Relaxed structures: In2SeS

In In2SeS, one Se atom in 9 (site 2 of 3) was replaced by As, Br or Te. All runs used one cell of 36 atoms, in which the atoms and the lattice relaxed.

In2SeS (P3m1), relaxed in r2SCAN+rVV10:
{"group": "P3m1", "cell": {"a": 3.945, "c": 24.797}, "sites": [["In", "1a", 0, 0, 0.0007], ["In", "1a", 0, 0, 0.8883], ["In", "1b", "1/3", "2/3", 0.5547], ["In", "1b", "1/3", "2/3", 0.6674], ["In", "1c", "2/3", "1/3", 0.2219], ["In", "1c", "2/3", "1/3", 0.334], ["S", "1b", "1/3", "2/3", 0.0461], ["S", "1c", "2/3", "1/3", 0.5093], ["S", "1c", "2/3", "1/3", 0.7128], ["Se", "1a", 0, 0, 0.1692], ["Se", "1a", 0, 0, 0.3868], ["Se", "1b", "1/3", "2/3", 0.8357]]}

In2SeS (P3m1), relaxed in HSE06+D3(BJ):
{"group": "P3m1", "cell": {"a": 3.911, "c": 24.183}, "sites": [["In", "1a", 0, 0, 0.1125], ["In", "1a", 0, 0, 0.9982], ["In", "1b", "1/3", "2/3", 0.3315], ["In", "1b", "1/3", "2/3", 0.4462], ["In", "1c", "2/3", "1/3", 0.6652], ["In", "1c", "2/3", "1/3", 0.7792], ["S", "1b", "1/3", "2/3", 0.952], ["S", "1c", "2/3", "1/3", 0.2854], ["S", "1c", "2/3", "1/3", 0.4924], ["Se", "1a", 0, 0, 0.6113], ["Se", "1a", 0, 0, 0.833], ["Se", "1b", "1/3", "2/3", 0.1663]]}

As substituting for Se (site 2 of 3) in In2SeS (P3m1), 1 in 9, spin-polarized, relaxed in r2SCAN+D3(BJ):
{"group": "P31m", "cell": {"a": 6.878, "c": 24.555}, "sites": [["As", "1a", 0, 0, 0.827], ["In", "1a", 0, 0, 0.1112], ["In", "1a", 0, 0, 0.9979], ["In", "2b", "1/3", "2/3", 0.1098], ["In", "2b", "1/3", "2/3", 0.9961], ["In", "3c", 0, 0.3366, 0.7814], ["In", "3c", 0, 0.3381, 0.6675], ["In", "3c", 0, 0.6665, 0.4462], ["In", "3c", 0, 0.6666, 0.3324], ["S", "3c", 0, 0.3331, 0.4912], ["S", "3c", 0, 0.3332, 0.2873], ["S", "3c", 0, 0.6693, 0.9517], ["Se", "1a", 0, 0, 0.6173], ["Se", "2b", "1/3", "2/3", 0.6137], ["Se", "2b", "1/3", "2/3", 0.8327], ["Se", "3c", 0, 0.6653, 0.1627]]}

As substituting for Se (site 2 of 3) in In2SeS (P3m1), 1 in 9, spin-polarized, relaxed in rVV10 (doubtful):
{"group": "P31m", "cell": {"a": 7.033, "c": 24.318}, "sites": [["As", "1a", 0, 0, 0.8355], ["In", "1a", 0, 0, 0.1128], ["In", "1a", 0, 0, 0.9964], ["In", "2b", "1/3", "2/3", 0.1115], ["In", "2b", "1/3", "2/3", 0.9946], ["In", "3c", 0, 0.3244, 0.7827], ["In", "3c", 0, 0.3359, 0.6656], ["In", "3c", 0, 0.6666, 0.3311], ["In", "3c", 0, 0.6666, 0.448], ["S", "3c", 0, 0.3332, 0.2851], ["S", "3c", 0, 0.3332, 0.4939], ["S", "3c", 0, 0.6689, 0.9495], ["Se", "1a", 0, 0, 0.6126], ["Se", "2b", "1/3", "2/3", 0.6108], ["Se", "2b", "1/3", "2/3", 0.8319], ["Se", "3c", 0, 0.6655, 0.1657]]}

As substituting for Se (site 2 of 3) in In2SeS (P3m1), 1 in 9, spin-polarized, relaxed in r2SCAN+rVV10:
{"group": "P31m", "cell": {"a": 6.873, "c": 24.508}, "sites": [["As", "1a", 0, 0, 0.8273], ["In", "1a", 0, 0, 0.1114], ["In", "1a", 0, 0, 0.998], ["In", "2b", "1/3", "2/3", 0.1099], ["In", "2b", "1/3", "2/3", 0.996], ["In", "3c", 0, 0.3366, 0.7814], ["In", "3c", 0, 0.3383, 0.6674], ["In", "3c", 0, 0.6665, 0.4464], ["In", "3c", 0, 0.6666, 0.3323], ["S", "3c", 0, 0.3331, 0.4916], ["S", "3c", 0, 0.3332, 0.2869], ["S", "3c", 0, 0.6695, 0.9513], ["Se", "1a", 0, 0, 0.6169], ["Se", "2b", "1/3", "2/3", 0.6132], ["Se", "2b", "1/3", "2/3", 0.833], ["Se", "3c", 0, 0.6652, 0.1631]]}

As substituting for Se (site 2 of 3) in In2SeS (P3m1), 1 in 9, spin-polarized, relaxed in HSE06+D3(BJ):
{"group": "P31m", "cell": {"a": 6.814, "c": 23.892}, "sites": [["As", "1a", 0, 0, 0.8295], ["In", "1a", 0, 0, 0.1129], ["In", "1a", 0, 0, 0.9975], ["In", "2b", "1/3", "2/3", 0.1106], ["In", "2b", "1/3", "2/3", 0.9946], ["In", "3c", 0, 0.3376, 0.7825], ["In", "3c", 0, 0.3379, 0.6666], ["In", "3c", 0, 0.6665, 0.4472], ["In", "3c", 0, 0.6665, 0.3311], ["S", "3c", 0, 0.333, 0.4932], ["S", "3c", 0, 0.3331, 0.2849], ["S", "3c", 0, 0.6707, 0.9496], ["Se", "1a", 0, 0, 0.6148], ["Se", "2b", "1/3", "2/3", 0.6113], ["Se", "2b", "1/3", "2/3", 0.8354], ["Se", "3c", 0, 0.6644, 0.1652]]}

Br substituting for Se (site 2 of 3) in In2SeS (P3m1), 1 in 9, relaxed in r2SCAN+D3(BJ):
{"group": "P31m", "cell": {"a": 6.846, "c": 24.939}, "sites": [["Br", "1a", 0, 0, 0.833], ["In", "1a", 0, 0, 0.0008], ["In", "1a", 0, 0, 0.1126], ["In", "2b", "1/3", "2/3", 0.0005], ["In", "2b", "1/3", "2/3", 0.1124], ["In", "3c", 0, 0.337, 0.6642], ["In", "3c", 0, 0.3549, 0.7754], ["In", "3c", 0, 0.6666, 0.3327], ["In", "3c", 0, 0.6667, 0.4449], ["S", "3c", 0, 0.3333, 0.4899], ["S", "3c", 0, 0.3333, 0.288], ["S", "3c", 0, 0.667, 0.9553], ["Se", "1a", 0, 0, 0.6145], ["Se", "2b", "1/3", "2/3", 0.6116], ["Se", "2b", "1/3", "2/3", 0.8323], ["Se", "3c", 0, 0.6664, 0.1644]]}

Br substituting for Se (site 2 of 3) in In2SeS (P3m1), 1 in 9, relaxed in rVV10:
{"group": "P31m", "cell": {"a": 6.996, "c": 24.716}, "sites": [["Br", "1a", 0, 0, 0.8313], ["In", "1a", 0, 0, 0.1144], ["In", "1a", 0, 0, 0.9996], ["In", "2b", "1/3", "2/3", 0.1141], ["In", "2b", "1/3", "2/3", 0.9992], ["In", "3c", 0, 0.3351, 0.6618], ["In", "3c", 0, 0.3623, 0.7771], ["In", "3c", 0, 0.6666, 0.4464], ["In", "3c", 0, 0.6666, 0.3312], ["S", "3c", 0, 0.3332, 0.4927], ["S", "3c", 0, 0.3333, 0.2856], ["S", "3c", 0, 0.6673, 0.9528], ["Se", "1a", 0, 0, 0.6101], ["Se", "2b", "1/3", "2/3", 0.6083], ["Se", "2b", "1/3", "2/3", 0.8375], ["Se", "3c", 0, 0.6662, 0.1675]]}

Br substituting for Se (site 2 of 3) in In2SeS (P3m1), 1 in 9, relaxed in r2SCAN+rVV10:
{"group": "P31m", "cell": {"a": 6.839, "c": 24.892}, "sites": [["Br", "1a", 0, 0, 0.8332], ["In", "1a", 0, 0, 0.0007], ["In", "1a", 0, 0, 0.1127], ["In", "2b", "1/3", "2/3", 0.0004], ["In", "2b", "1/3", "2/3", 0.1125], ["In", "3c", 0, 0.337, 0.6642], ["In", "3c", 0, 0.3552, 0.7755], ["In", "3c", 0, 0.6667, 0.3327], ["In", "3c", 0, 0.6667, 0.445], ["S", "3c", 0, 0.3333, 0.2876], ["S", "3c", 0, 0.3333, 0.4904], ["S", "3c", 0, 0.667, 0.9549], ["Se", "1a", 0, 0, 0.6141], ["Se", "2b", "1/3", "2/3", 0.6113], ["Se", "2b", "1/3", "2/3", 0.8326], ["Se", "3c", 0, 0.6664, 0.1648]]}

Te substituting for Se (site 2 of 3) in In2SeS (P3m1), 1 in 9, relaxed in r2SCAN+D3(BJ):
{"group": "P31m", "cell": {"a": 6.866, "c": 24.968}, "sites": [["In", "1a", 0, 0, 0.002], ["In", "1a", 0, 0, 0.1137], ["In", "2b", "1/3", "2/3", 0.0021], ["In", "2b", "1/3", "2/3", 0.1138], ["In", "3c", 0, 0.3363, 0.6634], ["In", "3c", 0, 0.3426, 0.7747], ["In", "3c", 0, 0.6666, 0.4446], ["In", "3c", 0, 0.6666, 0.3327], ["S", "3c", 0, 0.3332, 0.4891], ["S", "3c", 0, 0.3333, 0.2882], ["S", "3c", 0, 0.666, 0.9575], ["Se", "1a", 0, 0, 0.6129], ["Se", "2b", "1/3", "2/3", 0.6108], ["Se", "2b", "1/3", "2/3", 0.8277], ["Se", "3c", 0, 0.6668, 0.1655], ["Te", "1a", 0, 0, 0.8348]]}

Te substituting for Se (site 2 of 3) in In2SeS (P3m1), 1 in 9, relaxed in rVV10:
{"group": "P31m", "cell": {"a": 7.015, "c": 24.746}, "sites": [["In", "1a", 0, 0, 0.0007], ["In", "1a", 0, 0, 0.1154], ["In", "2b", "1/3", "2/3", 0.0005], ["In", "2b", "1/3", "2/3", 0.1151], ["In", "3c", 0, 0.3365, 0.6619], ["In", "3c", 0, 0.3431, 0.7762], ["In", "3c", 0, 0.6666, 0.4461], ["In", "3c", 0, 0.6666, 0.3312], ["S", "3c", 0, 0.3332, 0.4915], ["S", "3c", 0, 0.3333, 0.2858], ["S", "3c", 0, 0.6661, 0.955], ["Se", "1a", 0, 0, 0.6101], ["Se", "2b", "1/3", "2/3", 0.6079], ["Se", "2b", "1/3", "2/3", 0.8306], ["Se", "3c", 0, 0.6666, 0.1682], ["Te", "1a", 0, 0, 0.8372]]}

Te substituting for Se (site 2 of 3) in In2SeS (P3m1), 1 in 9, relaxed in r2SCAN+rVV10:
{"group": "P31m", "cell": {"a": 6.861, "c": 24.927}, "sites": [["In", "1a", 0, 0, 0.0019], ["In", "1a", 0, 0, 0.1138], ["In", "2b", "1/3", "2/3", 0.0022], ["In", "2b", "1/3", "2/3", 0.114], ["In", "3c", 0, 0.3364, 0.6632], ["In", "3c", 0, 0.3428, 0.7747], ["In", "3c", 0, 0.6666, 0.4447], ["In", "3c", 0, 0.6666, 0.3326], ["S", "3c", 0, 0.3332, 0.4895], ["S", "3c", 0, 0.3333, 0.2878], ["S", "3c", 0, 0.6659, 0.9572], ["Se", "1a", 0, 0, 0.6125], ["Se", "2b", "1/3", "2/3", 0.6104], ["Se", "2b", "1/3", "2/3", 0.828], ["Se", "3c", 0, 0.6669, 0.1659], ["Te", "1a", 0, 0, 0.835]]}

Te substituting for Se (site 2 of 3) in In2SeS (P3m1), 1 in 9, relaxed in HSE06+D3(BJ):
{"group": "P31m", "cell": {"a": 6.799, "c": 24.289}, "sites": [["In", "1a", 0, 0, 0.0005], ["In", "1a", 0, 0, 0.1144], ["In", "2b", "1/3", "2/3", 0.0006], ["In", "2b", "1/3", "2/3", 0.1145], ["In", "3c", 0, 0.3373, 0.6628], ["In", "3c", 0, 0.3443, 0.7762], ["In", "3c", 0, 0.6665, 0.4457], ["In", "3c", 0, 0.6666, 0.3315], ["S", "3c", 0, 0.3331, 0.4912], ["S", "3c", 0, 0.3333, 0.2859], ["S", "3c", 0, 0.6658, 0.9549], ["Se", "1a", 0, 0, 0.6113], ["Se", "2b", "1/3", "2/3", 0.6086], ["Se", "2b", "1/3", "2/3", 0.8311], ["Se", "3c", 0, 0.6669, 0.1676], ["Te", "1a", 0, 0, 0.8369]]}
